Relaxed structures: Ni

Films of Ni with (110) faces were cut to different thicknesses. Each has the bulk's composition, and bare surfaces. The in-plane lattice was held at the bulk's, and all atoms relaxed.

The (110) surface of Ni (Fm-3m), 3.7 Å film, spin-polarized, relaxed in PBEsol (VASP):
3
Lattice="2.4472 0 0 0 3.4608 0 0 0 15.4483" pbc="T T F"
Ni 1.835 0.865 6.586
Ni 0.612 2.596 7.724
Ni 1.835 0.865 8.862

The (110) surface of Ni (Fm-3m), 4.9 Å film, spin-polarized, relaxed in PBEsol (VASP):
4
Lattice="2.4472 0 0 0 3.4608 0 0 0 16.6724" pbc="T T F"
Ni 1.835 0.865 6.597
Ni 0.612 2.596 7.686
Ni 1.835 0.865 8.986
Ni 0.612 2.596 10.075

The (110) surface of Ni (Fm-3m), 6.1 Å film, spin-polarized, relaxed in PBEsol (VASP):
5
Lattice="2.4472 0 0 0 3.4608 0 0 0 17.8966" pbc="T T F"
Ni 1.835 0.865 6.593
Ni 0.612 2.596 7.685
Ni 1.835 0.865 8.948
Ni 0.612 2.596 10.211
Ni 1.835 0.865 11.303

The (110) surface of Ni (Fm-3m), 7.3 Å film, spin-polarized, relaxed in PBEsol (VASP):
6
Lattice="2.4472 0 0 0 3.4608 0 0 0 19.1207" pbc="T T F"
Ni 1.835 0.865 6.598
Ni 0.612 2.596 7.702
Ni 1.835 0.865 8.948
Ni 0.612 2.596 10.173
Ni 1.835 0.865 11.419
Ni 0.612 2.596 12.523
